Trigonal DyPdCu3Au from first principles

This crystal was modelled from DyAgCu4 (F-43m) by replacing 25% of the Cu by Au in an ordered pattern, then replacing Ag by Pd.

We optimised the atoms and lattice with plane-wave PBEsol in VASP, keeping the symmetry. We then ran the hybrid HSE06 (our DFT code) on the result. For comparison we relaxed it with the machine-learned potential MACE-MPA-0.

Computing times, on virtual CPUs of a shared Intel Xeon server
Method | k-points | One run
PBEsol (VASP) | 9×9×8 | not given
HSE06 (our DFT code) | 7×7×7 | 8.7 min on 16 CPUs
MACE-MPA-0 | n/a | under 1 s on 1 CPU
One run is the wall time to compute the 6-atom cell from scratch, at fixed geometry with those k-points, plus any analysis of its bands, orbitals and charges, which differs between methods.

In a related crystal, the density of states at E_F still moved on a denser k-mesh. PBEsol: Without U the 4f levels lie too near the Fermi level. HSE06: An open 4f shell can settle in one of several states, which need not be the lowest. HSE06 tends to make a metal's bands too wide and its moments too large, so a GGA is often nearer to measurement. The density of states is a broadened average over interpolated bands, and can be 20% or more from the value at the Fermi level itself. The spins were started parallel, and another order may lie lower.

Property | PBEsol | HSE06 | MACE-MPA-0
Formation energy (eV/atom) | −0.395 | n/a | −0.415
Spin moment per atom (μB) | 0.79 | 0.91 | n/a
Volume per atom (Å³) | 15.28 | n/a | 16.03
Bulk modulus (GPa) | n/a | n/a | 106
Density of states at E_F (states/eV per atom) | 1.56 | 0.39 | n/a

It has no band gap in PBEsol, and the states at the Fermi level are mainly Dy f. It has none in HSE06 either. r2SCAN in our DFT code has no result, as it didn't converge within the allowed steps.

At 0 K, MACE-MPA-0 finds no imaginary vibration in a supercell of 48 atoms.

data_DyPdCu3Au
_symmetry_space_group_name_H-M 'R3m'
_symmetry_Int_Tables_number 160
_cell_length_a 5.002
_cell_length_b 5.002
_cell_length_c 12.694
_cell_angle_alpha 90
_cell_angle_beta 90
_cell_angle_gamma 120
loop_
_atom_site_label
_atom_site_fract_x
_atom_site_fract_y
_atom_site_fract_z
Au1 0 0 0.3726
Cu1 0.1673 0.3347 0.2048
Pd1 0 0 0.7641
Dy1 0 0 0.9991